Relaxed structures: In2Al6P5As3

One point defect at a time was put into In2Al6P5As3: P vacancy (site 1 of 5); P vacancy (site 3 of 5); In-on-P antisite (site 5 of 5). The perfect cell has 48 atoms. Its lattice was held, and the atoms relaxed.

In2Al6P5As3 (P3m1), relaxed in r2SCAN+rVV10:
{"group": "P3m1", "cell": {"a": 3.977, "c": 26.259}, "sites": [["Al", "1a", 0, 0, 0.123], ["Al", "1a", 0, 0, 0.626], ["Al", "1a", 0, 0, 0.8783], ["Al", "1c", "2/3", "1/3", 0.2415], ["Al", "1c", "2/3", "1/3", 0.5073], ["Al", "1c", "2/3", "1/3", 0.9973], ["As", "1a", 0, 0, 0.4756], ["As", "1c", "2/3", "1/3", 0.0909], ["As", "1c", "2/3", "1/3", 0.3344], ["In", "1a", 0, 0, 0.376], ["In", "1c", "2/3", "1/3", 0.7531], ["P", "1a", 0, 0, 0.2136], ["P", "1a", 0, 0, 0.716], ["P", "1a", 0, 0, 0.969], ["P", "1c", "2/3", "1/3", 0.5978], ["P", "1c", "2/3", "1/3", 0.8502]]}

A neutral P vacancy (site 1 of 5) in In2Al6P5As3 (P3m1), 48-atom cell, spin-polarized, relaxed in r2SCAN:
{"group": "P31m", "cell": {"a": 6.907, "c": 26.321}, "sites": [["Al", "1a", 0, 0, 0.1424], ["Al", "1a", 0, 0, 0.6252], ["Al", "1a", 0, 0, 0.8797], ["Al", "2b", "1/3", "2/3", 0.1229], ["Al", "2b", "1/3", "2/3", 0.6256], ["Al", "2b", "1/3", "2/3", 0.8813], ["Al", "3c", 0, 0.3254, 0.2356], ["Al", "3c", 0, 0.3284, 0.0012], ["Al", "3c", 0, 0.3364, 0.5052], ["As", "1a", 0, 0, 0.4752], ["As", "2b", "1/3", "2/3", 0.4715], ["As", "3c", 0, 0.3209, 0.0956], ["As", "3c", 0, 0.3246, 0.3291], ["In", "1a", 0, 0, 0.3761], ["In", "2b", "1/3", "2/3", 0.3699], ["In", "3c", 0, 0.3336, 0.7539], ["P", "1a", 0, 0, 0.7159], ["P", "1a", 0, 0, 0.9703], ["P", "2b", "1/3", "2/3", 0.2126], ["P", "2b", "1/3", "2/3", 0.716], ["P", "2b", "1/3", "2/3", 0.9729], ["P", "3c", 0, 0.3342, 0.5964], ["P", "3c", 0, 0.3342, 0.8518]]}

A neutral P vacancy (site 1 of 5) in In2Al6P5As3 (P3m1), 48-atom cell, spin-polarized, relaxed in PBEsol (doubtful):
{"group": "P31m", "cell": {"a": 6.895, "c": 26.226}, "sites": [["Al", "1a", 0, 0, 0.1455], ["Al", "1a", 0, 0, 0.625], ["Al", "1a", 0, 0, 0.8796], ["Al", "2b", "1/3", "2/3", 0.1233], ["Al", "2b", "1/3", "2/3", 0.6256], ["Al", "2b", "1/3", "2/3", 0.8816], ["Al", "3c", 0, 0.3181, 0.2339], ["Al", "3c", 0, 0.3277, 0.0015], ["Al", "3c", 0, 0.3379, 0.505], ["As", "1a", 0, 0, 0.4758], ["As", "2b", "1/3", "2/3", 0.4703], ["As", "3c", 0, 0.3181, 0.0965], ["As", "3c", 0, 0.3217, 0.328], ["In", "1a", 0, 0, 0.3769], ["In", "2b", "1/3", "2/3", 0.3684], ["In", "3c", 0, 0.3336, 0.7541], ["P", "1a", 0, 0, 0.7162], ["P", "1a", 0, 0, 0.9704], ["P", "2b", "1/3", "2/3", 0.2132], ["P", "2b", "1/3", "2/3", 0.7163], ["P", "2b", "1/3", "2/3", 0.9736], ["P", "3c", 0, 0.3344, 0.852], ["P", "3c", 0, 0.3345, 0.5964]]}

A neutral P vacancy (site 1 of 5) in In2Al6P5As3 (P3m1), 48-atom cell, spin-polarized, relaxed in r2SCAN+rVV10:
{"group": "P31m", "cell": {"a": 6.888, "c": 26.259}, "sites": [["Al", "1a", 0, 0, 0.1434], ["Al", "1a", 0, 0, 0.6251], ["Al", "1a", 0, 0, 0.8797], ["Al", "2b", "1/3", "2/3", 0.123], ["Al", "2b", "1/3", "2/3", 0.6255], ["Al", "2b", "1/3", "2/3", 0.8814], ["Al", "3c", 0, 0.3225, 0.2353], ["Al", "3c", 0, 0.3281, 0.0014], ["Al", "3c", 0, 0.3368, 0.505], ["As", "1a", 0, 0, 0.4754], ["As", "2b", "1/3", "2/3", 0.4711], ["As", "3c", 0, 0.32, 0.0959], ["As", "3c", 0, 0.3237, 0.3289], ["In", "1a", 0, 0, 0.3764], ["In", "2b", "1/3", "2/3", 0.3696], ["In", "3c", 0, 0.3336, 0.7539], ["P", "1a", 0, 0, 0.7158], ["P", "1a", 0, 0, 0.9703], ["P", "2b", "1/3", "2/3", 0.2128], ["P", "2b", "1/3", "2/3", 0.7159], ["P", "2b", "1/3", "2/3", 0.9731], ["P", "3c", 0, 0.3343, 0.8518], ["P", "3c", 0, 0.3343, 0.5962]]}

A neutral P vacancy (site 3 of 5) in In2Al6P5As3 (P3m1), 48-atom cell, spin-polarized, relaxed in r2SCAN:
{"group": "P31m", "cell": {"a": 6.907, "c": 26.321}, "sites": [["Al", "1a", 0, 0, 0.1218], ["Al", "1a", 0, 0, 0.6234], ["Al", "1a", 0, 0, 0.8786], ["Al", "2b", "1/3", "2/3", 0.1222], ["Al", "2b", "1/3", "2/3", 0.6318], ["Al", "2b", "1/3", "2/3", 0.8741], ["Al", "3c", 0, 0.3322, 0.5097], ["Al", "3c", 0, 0.3334, 0.2415], ["Al", "3c", 0, 0.335, 0.9953], ["As", "1a", 0, 0, 0.4772], ["As", "2b", "1/3", "2/3", 0.4781], ["As", "3c", 0, 0.3341, 0.3353], ["As", "3c", 0, 0.3342, 0.0898], ["In", "1a", 0, 0, 0.3765], ["In", "2b", "1/3", "2/3", 0.3773], ["In", "3c", 0, 0.2808, 0.7486], ["P", "1a", 0, 0, 0.2133], ["P", "1a", 0, 0, 0.9691], ["P", "2b", "1/3", "2/3", 0.2135], ["P", "2b", "1/3", "2/3", 0.7204], ["P", "2b", "1/3", "2/3", 0.9661], ["P", "3c", 0, 0.3276, 0.8475], ["P", "3c", 0, 0.3343, 0.6012]]}

A neutral P vacancy (site 3 of 5) in In2Al6P5As3 (P3m1), 48-atom cell, spin-polarized, relaxed in PBEsol:
{"group": "P31m", "cell": {"a": 6.895, "c": 26.226}, "sites": [["Al", "1a", 0, 0, 0.1215], ["Al", "1a", 0, 0, 0.6281], ["Al", "1a", 0, 0, 0.8782], ["Al", "2b", "1/3", "2/3", 0.1221], ["Al", "2b", "1/3", "2/3", 0.6317], ["Al", "2b", "1/3", "2/3", 0.8728], ["Al", "3c", 0, 0.3308, 0.5106], ["Al", "3c", 0, 0.3335, 0.2415], ["Al", "3c", 0, 0.3355, 0.9945], ["As", "1a", 0, 0, 0.4772], ["As", "2b", "1/3", "2/3", 0.479], ["As", "3c", 0, 0.3343, 0.0893], ["As", "3c", 0, 0.3347, 0.3356], ["In", "1a", 0, 0, 0.3766], ["In", "2b", "1/3", "2/3", 0.3781], ["In", "3c", 0, 0.2803, 0.7477], ["P", "1a", 0, 0, 0.2133], ["P", "1a", 0, 0, 0.9687], ["P", "2b", "1/3", "2/3", 0.2135], ["P", "2b", "1/3", "2/3", 0.7208], ["P", "2b", "1/3", "2/3", 0.965], ["P", "3c", 0, 0.3267, 0.8465], ["P", "3c", 0, 0.3327, 0.6024]]}

A neutral P vacancy (site 3 of 5) in In2Al6P5As3 (P3m1), 48-atom cell, spin-polarized, relaxed in r2SCAN+rVV10:
{"group": "P31m", "cell": {"a": 6.888, "c": 26.259}, "sites": [["Al", "1a", 0, 0, 0.1218], ["Al", "1a", 0, 0, 0.6258], ["Al", "1a", 0, 0, 0.8784], ["Al", "2b", "1/3", "2/3", 0.1222], ["Al", "2b", "1/3", "2/3", 0.6317], ["Al", "2b", "1/3", "2/3", 0.8735], ["Al", "3c", 0, 0.3316, 0.51], ["Al", "3c", 0, 0.3334, 0.2416], ["Al", "3c", 0, 0.3352, 0.9951], ["As", "1a", 0, 0, 0.4772], ["As", "2b", "1/3", "2/3", 0.4784], ["As", "3c", 0, 0.3342, 0.0897], ["As", "3c", 0, 0.3343, 0.3354], ["In", "1a", 0, 0, 0.3766], ["In", "2b", "1/3", "2/3", 0.3777], ["In", "3c", 0, 0.2799, 0.7481], ["P", "1a", 0, 0, 0.2133], ["P", "1a", 0, 0, 0.9689], ["P", "2b", "1/3", "2/3", 0.2135], ["P", "2b", "1/3", "2/3", 0.7205], ["P", "2b", "1/3", "2/3", 0.9656], ["P", "3c", 0, 0.3272, 0.847], ["P", "3c", 0, 0.3335, 0.6016]]}

A neutral In-on-P antisite (site 5 of 5) in In2Al6P5As3 (P3m1), 48-atom cell, spin-polarized, relaxed in r2SCAN:
{"group": "P31m", "cell": {"a": 6.907, "c": 26.321}, "sites": [["Al", "1a", 0, 0, 0.1226], ["Al", "1a", 0, 0, 0.6254], ["Al", "1a", 0, 0, 0.8696], ["Al", "2b", "1/3", "2/3", 0.1262], ["Al", "2b", "1/3", "2/3", 0.6244], ["Al", "2b", "1/3", "2/3", 0.8777], ["Al", "3c", 0, 0.3318, 0.2426], ["Al", "3c", 0, 0.3334, 0.5069], ["Al", "3c", 0, 0.3651, 0.9999], ["As", "1a", 0, 0, 0.476], ["As", "2b", "1/3", "2/3", 0.4756], ["As", "3c", 0, 0.3323, 0.3352], ["As", "3c", 0, 0.3383, 0.0932], ["In", "1a", 0, 0, 0.3767], ["In", "1a", 0, 0, 0.9723], ["In", "2b", "1/3", "2/3", 0.3761], ["In", "3c", 0, 0.3359, 0.751], ["P", "1a", 0, 0, 0.2135], ["P", "1a", 0, 0, 0.7154], ["P", "2b", "1/3", "2/3", 0.2161], ["P", "2b", "1/3", "2/3", 0.7139], ["P", "2b", "1/3", "2/3", 0.9681], ["P", "3c", 0, 0.3328, 0.5971], ["P", "3c", 0, 0.337, 0.8482]]}

A neutral In-on-P antisite (site 5 of 5) in In2Al6P5As3 (P3m1), 48-atom cell, spin-polarized, relaxed in PBEsol:
{"group": "P31m", "cell": {"a": 6.895, "c": 26.226}, "sites": [["Al", "1a", 0, 0, 0.1222], ["Al", "1a", 0, 0, 0.6256], ["Al", "1a", 0, 0, 0.87], ["Al", "2b", "1/3", "2/3", 0.1263], ["Al", "2b", "1/3", "2/3", 0.6245], ["Al", "2b", "1/3", "2/3", 0.8771], ["Al", "3c", 0, 0.3314, 0.2424], ["Al", "3c", 0, 0.3335, 0.5071], ["Al", "3c", 0, 0.3656, 0.9994], ["As", "1a", 0, 0, 0.4761], ["As", "2b", "1/3", "2/3", 0.4756], ["As", "3c", 0, 0.3322, 0.3353], ["As", "3c", 0, 0.3384, 0.093], ["In", "1a", 0, 0, 0.377], ["In", "1a", 0, 0, 0.9724], ["In", "2b", "1/3", "2/3", 0.3762], ["In", "3c", 0, 0.336, 0.7511], ["P", "1a", 0, 0, 0.2133], ["P", "1a", 0, 0, 0.7158], ["P", "2b", "1/3", "2/3", 0.2164], ["P", "2b", "1/3", "2/3", 0.7142], ["P", "2b", "1/3", "2/3", 0.9677], ["P", "3c", 0, 0.3327, 0.5975], ["P", "3c", 0, 0.3367, 0.8481]]}

A neutral In-on-P antisite (site 5 of 5) in In2Al6P5As3 (P3m1), 48-atom cell, spin-polarized, relaxed in r2SCAN+rVV10:
{"group": "P31m", "cell": {"a": 6.888, "c": 26.259}, "sites": [["Al", "1a", 0, 0, 0.1226], ["Al", "1a", 0, 0, 0.6254], ["Al", "1a", 0, 0, 0.8697], ["Al", "2b", "1/3", "2/3", 0.1262], ["Al", "2b", "1/3", "2/3", 0.6244], ["Al", "2b", "1/3", "2/3", 0.8776], ["Al", "3c", 0, 0.3317, 0.2426], ["Al", "3c", 0, 0.3334, 0.5068], ["Al", "3c", 0, 0.3654, 0.9999], ["As", "1a", 0, 0, 0.4759], ["As", "2b", "1/3", "2/3", 0.4755], ["As", "3c", 0, 0.3323, 0.3352], ["As", "3c", 0, 0.3382, 0.0931], ["In", "1a", 0, 0, 0.3768], ["In", "1a", 0, 0, 0.9724], ["In", "2b", "1/3", "2/3", 0.3761], ["In", "3c", 0, 0.3359, 0.7511], ["P", "1a", 0, 0, 0.2135], ["P", "1a", 0, 0, 0.7154], ["P", "2b", "1/3", "2/3", 0.2162], ["P", "2b", "1/3", "2/3", 0.7139], ["P", "2b", "1/3", "2/3", 0.968], ["P", "3c", 0, 0.3328, 0.5971], ["P", "3c", 0, 0.337, 0.8482]]}
